Relaxed structures: AlF3

Hydrostatic pressure was applied to AlF3. The atoms and the lattice relaxed at each pressure.

AlF3 (R-3c), at 2.5 GPa, relaxed in PBEsol (GPAW):
{"group": "R-3c", "cell": {"a": 4.784, "c": 12.568}, "sites": [["Al", "6b", 0, 0, 0], ["F", "18e", 0, 0.3898, 0.75]]}

AlF3 (R-3c), at 2.5 GPa, relaxed in LDA (CP2K):
{"group": "R-3c", "cell": {"a": 4.638, "c": 12.402}, "sites": [["Al", "6b", 0, 0, 0], ["F", "18e", 0, 0.3774, 0.75]]}

AlF3 (R-3c), at 5 GPa, relaxed in PBEsol (GPAW):
{"group": "R-3c", "cell": {"a": 4.679, "c": 12.563}, "sites": [["Al", "6b", 0, 0, 0], ["F", "18e", 0, 0.3749, 0.75]]}

AlF3 (R-3c), at 5 GPa, relaxed in LDA (CP2K):
{"group": "R-3c", "cell": {"a": 4.548, "c": 12.396}, "sites": [["Al", "6b", 0, 0, 0], ["F", "18e", 0, 0.3653, 0.75]]}

AlF3 (R-3c), at 10 GPa, relaxed in PBEsol (GPAW):
{"group": "R-3c", "cell": {"a": 4.54, "c": 12.534}, "sites": [["Al", "6b", 0, 0, 0], ["F", "18e", 0, 0.3574, 0.75]]}

AlF3 (R-3c), at 10 GPa, relaxed in LDA (CP2K):
{"group": "R-3c", "cell": {"a": 4.44, "c": 12.348}, "sites": [["Al", "6b", 0, 0, 0], ["F", "18e", 0, 0.3524, 0.25]]}
